Relaxed structures: Ni7B3

One point defect at a time was put into Ni7B3: Ni vacancy (site 1 of 3); Ni vacancy (site 3 of 3). The perfect cell has 40 atoms. Its lattice was held, and the atoms relaxed.

Ni7B3 (P63mc), relaxed in r2SCAN:
{"group": "P6_3mc", "cell": {"a": 6.921, "c": 4.311}, "sites": [["B", "6c", 0.1889, 0.3778, 0.226], ["Ni", "2b", "1/3", "2/3", 0], ["Ni", "6c", 0.0877, 0.5438, 0.4975], ["Ni", "6c", 0.1238, 0.2476, 0.8031]]}

Ni7B3 (P63mc), relaxed in PBEsol:
{"group": "P6_3mc", "cell": {"a": 6.91, "c": 4.295}, "sites": [["B", "6c", 0.189, 0.378, 0.2738], ["Ni", "2b", "1/3", "2/3", 0.5012], ["Ni", "6c", 0.0877, 0.5438, 0.0008], ["Ni", "6c", 0.1235, 0.247, 0.6983]]}

A neutral Ni vacancy (site 1 of 3) in Ni7B3 (P63mc), 40-atom cell, relaxed in r2SCAN:
{"group": "P3m1", "cell": {"a": 6.921, "c": 8.623}, "sites": [["B", "3d", 0.1884, 0.3769, 0.6141], ["B", "3d", 0.1968, 0.3936, 0.1068], ["B", "3d", 0.377, 0.1885, 0.3596], ["B", "3d", 0.3771, 0.1885, 0.8683], ["Ni", "1b", "1/3", "2/3", 0.501], ["Ni", "1c", "2/3", "1/3", 0.2483], ["Ni", "1c", "2/3", "1/3", 0.7572], ["Ni", "3d", 0.0869, 0.5435, 0.7476], ["Ni", "3d", 0.0922, 0.5461, 0.2489], ["Ni", "3d", 0.1227, 0.2454, 0.4032], ["Ni", "3d", 0.1255, 0.2509, 0.9021], ["Ni", "3d", 0.2468, 0.1234, 0.1466], ["Ni", "3d", 0.2486, 0.1243, 0.6555], ["Ni", "3d", 0.5364, 0.0729, 0.0003], ["Ni", "3d", 0.545, 0.09, 0.4981]]}

A neutral Ni vacancy (site 1 of 3) in Ni7B3 (P63mc), 40-atom cell, relaxed in PBEsol:
{"group": "P3m1", "cell": {"a": 6.91, "c": 8.59}, "sites": [["B", "3d", 0.1446, 0.2891, 0.8685], ["B", "3d", 0.1447, 0.2894, 0.3597], ["B", "3d", 0.5219, 0.0438, 0.6144], ["B", "3d", 0.5313, 0.0626, 0.1054], ["Ni", "1a", 0, 0, 0.2477], ["Ni", "1a", 0, 0, 0.7565], ["Ni", "1c", "2/3", "1/3", 0.5008], ["Ni", "3d", 0.0835, 0.5418, 0.9008], ["Ni", "3d", 0.0883, 0.5442, 0.4027], ["Ni", "3d", 0.2092, 0.4184, 0.6546], ["Ni", "3d", 0.2104, 0.4208, 0.146], ["Ni", "3d", 0.2434, 0.1217, 0.4992], ["Ni", "3d", 0.2609, 0.1304, 0.0012], ["Ni", "3d", 0.4204, 0.2102, 0.7488], ["Ni", "3d", 0.4253, 0.2127, 0.2504]]}

A neutral Ni vacancy (site 3 of 3) in Ni7B3 (P63mc), 40-atom cell, relaxed in r2SCAN:
39
Lattice="6.9212 0 0 -3.4606 5.9939 0 0 0 8.6228" pbc="T T T"
Ni 0.012 3.989 0.031
Ni 2.108 2.779 0.153
B -1.483 4.852 0.9
B 0.088 2.286 1.076
B 1.525 4.775 1.076
Ni 1.284 0.716 1.335
Ni 5.629 0.746 1.268
Ni 3.483 4.524 1.335
Ni -1.269 3.266 2.119
Ni -0.002 5.46 2.119
Ni 3.41 2.027 2.18
B 4.954 1.136 3.078
B 1.975 1.086 3.161
B 3.508 3.741 3.161
Ni 0.016 1.523 3.351
Ni 2.15 5.219 3.351
Ni -2.148 5.236 3.509
Ni 2.124 2.769 4.209
Ni 3.507 0.524 4.294
Ni 4.761 2.695 4.294
Ni -0.045 4.022 4.301
B 0.006 2.273 5.207
B 1.495 4.852 5.207
B -1.513 4.87 5.375
Ni 5.678 0.718 5.648
Ni 1.306 0.777 5.586
Ni 3.441 4.474 5.586
Ni 3.492 1.98 6.463
Ni -1.239 3.223 6.455
Ni 1.309 3.24 6.462
Ni 0.05 5.456 6.455
B 1.93 1.212 7.434
B 3.376 3.716 7.434
B 4.973 1.125 7.478
Ni -2.19 5.26 7.701
Ni 0.007 1.508 7.846
Ni 2.158 5.234 7.846
Ni 3.396 0.557 8.598
Ni 4.676 2.775 8.598

A neutral Ni vacancy (site 3 of 3) in Ni7B3 (P63mc), 40-atom cell, relaxed in PBEsol:
39
Lattice="6.9096 0 0 -3.4548 5.9839 0 0 0 8.5901" pbc="T T T"
Ni 0.013 3.981 0.025
Ni 2.104 2.774 0.174
B -1.48 4.844 0.883
B 0.104 2.289 1.096
B 1.524 4.749 1.096
Ni 1.282 0.707 1.324
Ni 5.619 0.745 1.253
Ni 3.484 4.521 1.324
Ni -1.274 3.268 2.116
Ni -0.012 5.453 2.116
Ni 3.403 2.024 2.168
B 4.946 1.134 3.065
B 1.975 1.08 3.151
B 3.507 3.733 3.151
Ni 0.016 1.52 3.325
Ni 2.147 5.21 3.325
Ni -2.151 5.231 3.499
Ni 2.111 2.771 4.189
Ni 3.505 0.524 4.285
Ni 4.753 2.687 4.285
Ni -0.052 4.019 4.274
B 0.008 2.273 5.181
B 1.49 4.841 5.181
B -1.512 4.862 5.367
Ni 5.677 0.711 5.624
Ni 1.304 0.779 5.556
Ni 3.432 4.465 5.556
Ni 3.492 1.973 6.428
Ni -1.231 3.213 6.436
Ni 1.312 3.232 6.447
Ni 0.057 5.443 6.436
B 1.926 1.222 7.405
B 3.359 3.705 7.405
B 4.966 1.122 7.454
Ni -2.192 5.255 7.652
Ni 0.006 1.506 7.822
Ni 2.153 5.225 7.822
Ni 3.386 0.556 8.567
Ni 4.666 2.773 8.567
